Relaxed structures: Si5C

In Si5C, one C atom in 6 was replaced by B or Ge. All runs used one cell of 36 atoms, in which the atoms and the lattice relaxed.

Si5C (P-3m1), relaxed in SG4 (VASP):
{"group": "P-3m1", "cell": {"a": 3.549, "c": 17.968}, "sites": [["C", "2d", "1/3", "2/3", 0.0939], ["Si", "2c", 0, 0, 0.0649], ["Si", "2c", 0, 0, 0.4354], ["Si", "2d", "1/3", "2/3", 0.2], ["Si", "2d", "1/3", "2/3", 0.6174], ["Si", "2d", "1/3", "2/3", 0.7462]]}

B substituting for C in Si5C (P-3m1), 1 in 6, relaxed in r2SCAN (VASP):
{"group": "P31m", "cell": {"a": 6.227, "c": 18.028}, "sites": [["B", "1a", 0, 0, 0.094], ["C", "2b", "1/3", "2/3", 0.0948], ["C", "3c", 0, 0.3326, 0.903], ["Si", "1a", 0, 0, 0.2044], ["Si", "1a", 0, 0, 0.6159], ["Si", "1a", 0, 0, 0.7447], ["Si", "2b", "1/3", "2/3", 0.2003], ["Si", "2b", "1/3", "2/3", 0.6159], ["Si", "2b", "1/3", "2/3", 0.7452], ["Si", "3c", 0, 0.3323, 0.7978], ["Si", "3c", 0, 0.335, 0.2557], ["Si", "3c", 0, 0.3356, 0.3848], ["Si", "3c", 0, 0.6594, 0.0653], ["Si", "3c", 0, 0.6627, 0.9355], ["Si", "3c", 0, 0.667, 0.5651], ["Si", "3c", 0, 0.6681, 0.4356]]}

B substituting for C in Si5C (P-3m1), 1 in 6, relaxed in PBEsol (VASP):
{"group": "P31m", "cell": {"a": 6.201, "c": 18.057}, "sites": [["B", "1a", 0, 0, 0.9071], ["C", "2b", "1/3", "2/3", 0.9063], ["C", "3c", 0, 0.6681, 0.0959], ["Si", "1a", 0, 0, 0.2551], ["Si", "1a", 0, 0, 0.3835], ["Si", "1a", 0, 0, 0.7969], ["Si", "2b", "1/3", "2/3", 0.2543], ["Si", "2b", "1/3", "2/3", 0.3833], ["Si", "2b", "1/3", "2/3", 0.8008], ["Si", "3c", 0, 0.3316, 0.5642], ["Si", "3c", 0, 0.3331, 0.4351], ["Si", "3c", 0, 0.3366, 0.0644], ["Si", "3c", 0, 0.3413, 0.9346], ["Si", "3c", 0, 0.6641, 0.616], ["Si", "3c", 0, 0.665, 0.7448], ["Si", "3c", 0, 0.668, 0.201]]}

B substituting for C in Si5C (P-3m1), 1 in 6, relaxed in SG4 (VASP):
{"group": "P31m", "cell": {"a": 6.163, "c": 18.032}, "sites": [["B", "1a", 0, 0, 0.9079], ["C", "2b", "1/3", "2/3", 0.9069], ["C", "3c", 0, 0.6685, 0.0952], ["Si", "1a", 0, 0, 0.2551], ["Si", "1a", 0, 0, 0.3831], ["Si", "1a", 0, 0, 0.7978], ["Si", "2b", "1/3", "2/3", 0.2541], ["Si", "2b", "1/3", "2/3", 0.3827], ["Si", "2b", "1/3", "2/3", 0.8017], ["Si", "3c", 0, 0.3314, 0.5641], ["Si", "3c", 0, 0.3332, 0.4352], ["Si", "3c", 0, 0.3363, 0.0643], ["Si", "3c", 0, 0.3417, 0.9347], ["Si", "3c", 0, 0.6639, 0.6165], ["Si", "3c", 0, 0.6648, 0.7449], ["Si", "3c", 0, 0.6682, 0.2002]]}

Ge substituting for C in Si5C (P-3m1), 1 in 6, relaxed in r2SCAN (VASP):
{"group": "P31m", "cell": {"a": 6.315, "c": 18.025}, "sites": [["C", "2b", "1/3", "2/3", 0.0946], ["C", "3c", 0, 0.3333, 0.9004], ["Ge", "1a", 0, 0, 0.0951], ["Si", "1a", 0, 0, 0.2241], ["Si", "1a", 0, 0, 0.6152], ["Si", "1a", 0, 0, 0.7442], ["Si", "2b", "1/3", "2/3", 0.2026], ["Si", "2b", "1/3", "2/3", 0.6146], ["Si", "2b", "1/3", "2/3", 0.7447], ["Si", "3c", 0, 0.3318, 0.7942], ["Si", "3c", 0, 0.3392, 0.3879], ["Si", "3c", 0, 0.3445, 0.2579], ["Si", "3c", 0, 0.6224, 0.0613], ["Si", "3c", 0, 0.6569, 0.9316], ["Si", "3c", 0, 0.6679, 0.5663], ["Si", "3c", 0, 0.6704, 0.4364]]}

Ge substituting for C in Si5C (P-3m1), 1 in 6, relaxed in PBEsol (VASP):
{"group": "P31m", "cell": {"a": 6.292, "c": 18.039}, "sites": [["C", "2b", "1/3", "2/3", 0.9066], ["C", "3c", 0, 0.6683, 0.0985], ["Ge", "1a", 0, 0, 0.9051], ["Si", "1a", 0, 0, 0.2557], ["Si", "1a", 0, 0, 0.3841], ["Si", "1a", 0, 0, 0.7758], ["Si", "2b", "1/3", "2/3", 0.2547], ["Si", "2b", "1/3", "2/3", 0.3846], ["Si", "2b", "1/3", "2/3", 0.799], ["Si", "3c", 0, 0.3287, 0.5635], ["Si", "3c", 0, 0.3321, 0.4338], ["Si", "3c", 0, 0.341, 0.0685], ["Si", "3c", 0, 0.3791, 0.939], ["Si", "3c", 0, 0.6537, 0.7425], ["Si", "3c", 0, 0.6598, 0.6128], ["Si", "3c", 0, 0.6687, 0.2046]]}

Ge substituting for C in Si5C (P-3m1), 1 in 6, relaxed in SG4 (VASP):
{"group": "P31m", "cell": {"a": 6.259, "c": 17.995}, "sites": [["C", "2b", "1/3", "2/3", 0.9073], ["C", "3c", 0, 0.6692, 0.0977], ["Ge", "1a", 0, 0, 0.9052], ["Si", "1a", 0, 0, 0.2556], ["Si", "1a", 0, 0, 0.3837], ["Si", "1a", 0, 0, 0.7756], ["Si", "2b", "1/3", "2/3", 0.2544], ["Si", "2b", "1/3", "2/3", 0.3841], ["Si", "2b", "1/3", "2/3", 0.8001], ["Si", "3c", 0, 0.3281, 0.5634], ["Si", "3c", 0, 0.332, 0.4339], ["Si", "3c", 0, 0.3399, 0.0686], ["Si", "3c", 0, 0.3799, 0.9392], ["Si", "3c", 0, 0.6524, 0.7428], ["Si", "3c", 0, 0.6592, 0.6133], ["Si", "3c", 0, 0.6689, 0.2037]]}
